Crystal record: Ba2Hf2Se3Te3 (P-6m2)

Ba2Hf2Se3Te3 was modelled from Ba2Zr2Se3Te3 (P-6m2; itself made from BaZrSe3 by substitution) by replacing Zr by Hf.

GPAW relaxed the cell in PBE, with GPAW's PBE PAW data sets, plane waves to 550 eV, Gaussian smearing of 0.1 eV. That geometry also served for r2SCAN (VASP). A copy was also relaxed with the machine-learned potential MACE-MPA-0 and BLYP (VASP).

Computing times, on virtual CPUs of a shared server
Method | k-points | One run
PBE (GPAW) | 5×5×5 | 2.2 min on 2 CPUs
BLYP (VASP) | 5×5×5 | not given
r2SCAN (VASP) | 5×5×5 | not given
MACE-MPA-0 | n/a | 1 s on 1 CPU
One run is the wall time to compute the 10-atom cell from scratch, at fixed geometry with those k-points, plus any analysis of its bands, orbitals and charges, which differs between methods.

A machine-learned potential finds that this structure, once disturbed, distorts and gains at least 41 meV per atom. The density of states is a broadened average over interpolated bands, and can be 20% or more from the value at the Fermi level itself.

Hexagonal, P-6m2 (No. 187), with a = 7.557 Å, c = 6.532 Å
Se 3k (0.5002, 0.0003, 1/2)
Hf 2i (2/3, 1/3, 0.260)
Te 3j (0.3116, 0.1558, 0)
Ba 1c (1/3, 2/3, 0), 1b (0, 0, 1/2)

Method | Formation energy (eV/atom) | Volume per atom (Å³) | Density of states at E_F (states/eV per atom)
PBE | −1.349 | 32.31 | 0.26
MACE-MPA-0 | −1.365 | 32.44 | n/a
r2SCAN | n/a | n/a | 0.18
BLYP | −1.391 | 35.22 | 0.19

It has no band gap in PBE, and the states at the Fermi level are mainly Te p and Hf d.

At 0 K, MACE-MPA-0 finds it unstable, with imaginary vibration at the zone centre (down to 51i cm⁻¹).